Relaxed structures: Ag2Cu4Al

In Ag2Cu4Al, every Al atom was replaced by Ir or Pt. Each began in the structure of Ag2Cu4Al, and the atoms and the lattice relaxed within its symmetry.

Ag2Cu4Al (Imm2), relaxed in PBEsol (VASP):
{"group": "Imm2", "cell": {"a": 2.766, "b": 3.514, "c": 19.248}, "sites": [["Ag", "2a", 0, 0, 0.145], ["Ag", "2a", 0, 0, 0.995], ["Al", "2a", 0, 0, 0.7245], ["Cu", "2a", 0, 0, 0.2908], ["Cu", "2a", 0, 0, 0.42], ["Cu", "2a", 0, 0, 0.5683], ["Cu", "2a", 0, 0, 0.8564]]}

Ag2Cu4Al (Imm2), relaxed in SOGGA (VASP):
{"group": "Imm2", "cell": {"a": 2.754, "b": 3.508, "c": 19.154}, "sites": [["Ag", "2a", 0, 0, 0.1448], ["Ag", "2a", 0, 0, 0.9951], ["Al", "2a", 0, 0, 0.7242], ["Cu", "2a", 0, 0, 0.2908], ["Cu", "2a", 0, 0, 0.4203], ["Cu", "2a", 0, 0, 0.5683], ["Cu", "2a", 0, 0, 0.8565]]}

Ag2Cu4Ir (Imm2), relaxed in PBEsol (VASP):
{"group": "Imm2", "cell": {"a": 2.644, "b": 3.717, "c": 19.034}, "sites": [["Ag", "2a", 0, 0, 0.1413], ["Ag", "2a", 0, 0, 0.9947], ["Cu", "2a", 0, 0, 0.2908], ["Cu", "2a", 0, 0, 0.4211], ["Cu", "2a", 0, 0, 0.5697], ["Cu", "2a", 0, 0, 0.8578], ["Ir", "2a", 0, 0, 0.7245]]}

Ag2Cu4Ir (Imm2), relaxed in SOGGA (VASP):
{"group": "Imm2", "cell": {"a": 2.636, "b": 3.704, "c": 18.924}, "sites": [["Ag", "2a", 0, 0, 0.1414], ["Ag", "2a", 0, 0, 0.9948], ["Cu", "2a", 0, 0, 0.2908], ["Cu", "2a", 0, 0, 0.4215], ["Cu", "2a", 0, 0, 0.5697], ["Cu", "2a", 0, 0, 0.8578], ["Ir", "2a", 0, 0, 0.7241]]}

Ag2Cu4Pt (Imm2), relaxed in SOGGA (VASP):
{"group": "Imm2", "cell": {"a": 2.728, "b": 3.577, "c": 19.1}, "sites": [["Ag", "2a", 0, 0, 0.1409], ["Ag", "2a", 0, 0, 0.9947], ["Cu", "2a", 0, 0, 0.2922], ["Cu", "2a", 0, 0, 0.421], ["Cu", "2a", 0, 0, 0.5692], ["Cu", "2a", 0, 0, 0.8577], ["Pt", "2a", 0, 0, 0.7242]]}
